Crystal record: Ca2AlGaAs2O2 (Cm)

This crystal was derived from CaAlAsO (P63mc) by replacing 50% of the Al by Ga in an ordered pattern.

The geometry is from HSE06 (420 eV cutoff) under symmetry constraints. Values from r2SCAN and the machine-learned potential MACE-MPA-0+D3(BJ) follow a separate relaxation.

Computing times, on virtual CPUs of a shared Intel Xeon server
Method | k-points | One run
HSE06 | 6×6×6 | 2.6 min on 12 CPUs
r2SCAN | 7×7×7 | 3.9 min on 4 CPUs
r2SCAN+D3(BJ) | 7×7×7 | 2.9 min on 2 CPUs
HISS | 4×4×4 | 2.4 min on 4 CPUs
MACE-MPA-0+D3(BJ) | n/a | under 1 s on 1 CPU
One run is the wall time to compute the 16-atom cell from scratch, at fixed geometry with those k-points, plus any analysis of its bands, orbitals and charges, which differs between methods. Semilocal runs correct the energies, forces and stresses of HSE06 and HISS for a coarse k-mesh, and a single run's time leaves them out.

data_Ca2AlGaAs2O2
_symmetry_space_group_name_H-M 'Cm'
_symmetry_Int_Tables_number 8
_cell_length_a 23.855
_cell_length_b 3.9
_cell_length_c 6.752
_cell_angle_alpha 90
_cell_angle_beta 106.44
_cell_angle_gamma 90
loop_
_atom_site_label
_atom_site_fract_x
_atom_site_fract_y
_atom_site_fract_z
O1 0.0298 0 0.0315
O2 0.5316 0 0.5295
O3 0.2793 0 0.2792
O4 0.7822 0 0.7827
Ga1 0.1115 0 0.1131
Al1 0.608 0 0.6061
Ga2 0.3609 0 0.3609
Al2 0.8585 0 0.8588
Ca1 0.9998 0 0.331
Ca2 0.5021 0 0.8376
Ca3 0.7506 0 0.4162
Ca4 0.2513 0 0.9193
As1 0.1508 0 0.488
As2 0.6505 0 0.98
As3 0.901 0 0.5702
As4 0.4004 0 0.0644

At 0 K, MACE-MPA-0+D3(BJ) finds no imaginary vibration in a supercell of 64 atoms.

Property | HSE06 | r2SCAN | MACE-MPA-0+D3(BJ)
Band gap (eV) | 2.38 | 2.04 | n/a
Formation energy (eV/atom) | −1.836 | −1.940 | −1.841
Volume per atom (Å³) | 18.82 | 18.70 | 18.40
Bulk modulus (GPa) | n/a | n/a | 73
Harmonic-mean electron mass (m_e) | 0.287 | 0.302 | n/a

In HSE06 the gap is indirect.